Relaxed structures: Sc4RuPd2Zn

In Sc4RuPd2Zn, a fraction x of the Ru atoms was replaced by Pt. Every composition used one cell of 16 atoms with 2 of these sites, and the atoms and the lattice relaxed.

Sc4RuPd2Zn (C2/m), relaxed in r2SCAN:
{"group": "C2/m", "cell": {"a": 8.009, "b": 4.623, "c": 8.063, "beta": 109.41}, "sites": [["Pd", "4i", 0.2496, 0, 0.7498], ["Ru", "2a", 0, 0, 0], ["Sc", "4i", 0.1207, 0, 0.362], ["Sc", "4i", 0.1283, 0.5, 0.885], ["Zn", "2d", 0, 0.5, 0.5]]}

Sc4RuPd2Zn (C2/m), relaxed in PBEsol:
{"group": "C2/m", "cell": {"a": 7.945, "b": 4.587, "c": 7.987, "beta": 109.42}, "sites": [["Pd", "4i", 0.2496, 0, 0.75], ["Ru", "2a", 0, 0, 0], ["Sc", "4i", 0.1208, 0, 0.3622], ["Sc", "4i", 0.1281, 0.5, 0.8847], ["Zn", "2d", 0, 0.5, 0.5]]}

Sc8RuPtPd4Zn2 (C2/m), relaxed in PBEsol:
{"group": "C2/m", "cell": {"a": 15.338, "b": 4.608, "c": 7.973, "beta": 99.92}, "sites": [["Pd", "4i", 0.1253, 0, 0.3758], ["Pd", "4i", 0.1273, 0.5, 0.875], ["Pt", "2a", 0, 0, 0], ["Ru", "2d", 0, 0.5, 0.5], ["Sc", "4i", 0.058, 0.5, 0.191], ["Sc", "4i", 0.0595, 0, 0.6823], ["Sc", "4i", 0.1821, 0.5, 0.5612], ["Sc", "4i", 0.1839, 0, 0.0612], ["Zn", "4i", 0.2484, 0.5, 0.2495]]}

Sc8RuPtPd4Zn2 (C2/m), relaxed in HSE06:
{"group": "C2/m", "cell": {"a": 15.563, "b": 4.65, "c": 8.048, "beta": 99.96}, "sites": [["Pd", "4i", 0.124, 0, 0.3752], ["Pd", "4i", 0.1261, 0.5, 0.8746], ["Pt", "2a", 0, 0, 0], ["Ru", "2d", 0, 0.5, 0.5], ["Sc", "4i", 0.0573, 0.5, 0.191], ["Sc", "4i", 0.0588, 0, 0.6817], ["Sc", "4i", 0.1809, 0.5, 0.561], ["Sc", "4i", 0.1829, 0, 0.0605], ["Zn", "4i", 0.2478, 0.5, 0.2493]]}

Sc4PtPd2Zn (C2/m), relaxed in r2SCAN (doubtful: the k-mesh, or the interpolation on it, may be too coarse):
{"group": "C2/m", "cell": {"a": 8.086, "b": 4.655, "c": 8.104, "beta": 109.46}, "sites": [["Pd", "4i", 0.2463, 0, 0.7382], ["Pt", "2a", 0, 0, 0], ["Sc", "4i", 0.1227, 0, 0.3679], ["Sc", "4i", 0.1269, 0.5, 0.8808], ["Zn", "2d", 0, 0.5, 0.5]]}

Sc4PtPd2Zn (C2/m), relaxed in PBEsol (doubtful: the k-mesh, or the interpolation on it, may be too coarse):
{"group": "C2/m", "cell": {"a": 8.02, "b": 4.619, "c": 8.037, "beta": 109.49}, "sites": [["Pd", "4i", 0.2469, 0, 0.7399], ["Pt", "2a", 0, 0, 0], ["Sc", "4i", 0.1229, 0, 0.3685], ["Sc", "4i", 0.1268, 0.5, 0.8805], ["Zn", "2d", 0, 0.5, 0.5]]}
